Crystal record: ZrVMnOs (F-43m)

ZrVMnOs was built from ZrMoMnOs (F-43m; itself made from Ta2MnOs by substitution) by replacing Mo by V.

VASP relaxed the cell in PBE, with PBE PAW potentials (V_sv, Mn_pv, Zr_sv, Os), a 500 eV cutoff, Gaussian smearing of 0.1 eV. That geometry also served for r2SCAN (VASP) and LDA (GPAW). A copy was also relaxed with the machine-learned potential PET-OMat-S.

Computing times, on virtual CPUs of a shared server
Method | k-points | One run
PBE (VASP) | 9×9×6 | not given
LDA (GPAW) | 9×9×6 | 4.4 min on 2 CPUs
r2SCAN (VASP) | 9×9×6 | not given
PET-OMat-S | n/a | under 1 s on 1 CPU
One run is the wall time to compute the 8-atom cell from scratch, at fixed geometry with those k-points, plus any analysis of its bands, orbitals and charges, which differs between methods.

The density of states is a broadened average over interpolated bands, and can be 20% or more from the value at the Fermi level itself. The properties listed below are for a state with no moment on Mn. The formation energy's elemental references include antiferromagnetic fcc Mn.

{"space_group": "F-43m (No. 216)", "abc_angstrom": [6.203, 6.203, 6.203], "angles": [90, 90, 90], "sites": [["Mn", "4b", 0, 0, 0.5], ["Zr", "4d", 0.25, 0.25, 0.75], ["V", "4c", 0.25, 0.25, 0.25], ["Os", "4a", 0, 0, 0]]}

Property | Method and value
Formation energy (eV/atom) | PBE gives −0.238, PET-OMat-S gives −0.242
Volume per atom (Å³) | PBE gives 14.91, PET-OMat-S gives 14.92
Bulk modulus (GPa) | PET-OMat-S gives 207
Density of states within 0.4 eV of E_F (states/eV per atom) | PBE gives 0.49, r2SCAN gives 0.36, LDA gives 0.53

It has no band gap in PBE, and the states at the Fermi level are mainly Mn d and V d.

At 0 K, PET-OMat-S finds no imaginary vibration in a supercell of 64 atoms.